Relaxed structures: SnSi2

Biaxial strain was applied to SnSi2 in the (001) plane. Positive strain is tensile. The atoms and the rest of the lattice relaxed, so that the only stress is the imposed one.

SnSi2 (Imma), relaxed in r2SCAN (VASP):
{"group": "Imma", "cell": {"a": 4.056, "b": 12.345, "c": 5.822}, "sites": [["Si", "8h", 0, 0.0695, 0.1388], ["Sn", "4e", 0, 0.25, 0.91]]}

SnSi2 (Imma), -0.75% biaxial strain in the (001) plane, relaxed in r2SCAN (VASP):
{"group": "Imma", "cell": {"a": 4.025, "b": 12.249, "c": 5.859}, "sites": [["Si", "8h", 0, 0.0692, 0.1389], ["Sn", "4e", 0, 0.25, 0.9103]]}

SnSi2 (Imma), -0.75% biaxial strain in the (001) plane, relaxed in PBEsol (Quantum ESPRESSO):
{"group": "Imma", "cell": {"a": 3.993, "b": 12.223, "c": 5.857}, "sites": [["Si", "8h", 0, 0.0689, 0.8608], ["Sn", "4e", 0, 0.25, 0.0871]]}

SnSi2 (Imma), -1.5% biaxial strain in the (001) plane, relaxed in r2SCAN (VASP):
{"group": "Imma", "cell": {"a": 3.995, "b": 12.157, "c": 5.897}, "sites": [["Si", "8h", 0, 0.069, 0.8609], ["Sn", "4e", 0, 0.25, 0.0894]]}

SnSi2 (Imma), -1.5% biaxial strain in the (001) plane, relaxed in PBEsol (Quantum ESPRESSO):
{"group": "Imma", "cell": {"a": 3.963, "b": 12.131, "c": 5.904}, "sites": [["Si", "8h", 0, 0.0687, 0.1393], ["Sn", "4e", 0, 0.25, 0.9133]]}

SnSi2 (Imma), -2.25% biaxial strain in the (001) plane, relaxed in r2SCAN (VASP):
{"group": "Imma", "cell": {"a": 3.964, "b": 12.064, "c": 5.938}, "sites": [["Si", "8h", 0, 0.0688, 0.8608], ["Sn", "4e", 0, 0.25, 0.0888]]}

SnSi2 (Imma), -2.25% biaxial strain in the (001) plane, relaxed in PBEsol (Quantum ESPRESSO):
{"group": "Imma", "cell": {"a": 3.933, "b": 12.039, "c": 5.95}, "sites": [["Si", "8h", 0, 0.0683, 0.8605], ["Sn", "4e", 0, 0.25, 0.086]]}

SnSi2 (Imma), -2.25% biaxial strain in the (001) plane, other dimensions held, relaxed in r2SCAN (VASP):
{"group": "Imma", "cell": {"a": 3.964, "b": 12.064, "c": 5.822}, "sites": [["Si", "8h", 0, 0.0689, 0.1395], ["Sn", "4e", 0, 0.25, 0.9116]]}

SnSi2 (Imma), -2.25% biaxial strain in the (001) plane, other dimensions held, relaxed in PBEsol (Quantum ESPRESSO):
{"group": "Imma", "cell": {"a": 3.933, "b": 12.039, "c": 5.813}, "sites": [["Si", "8h", 0, 0.0686, 0.8604], ["Sn", "4e", 0, 0.25, 0.0859]]}
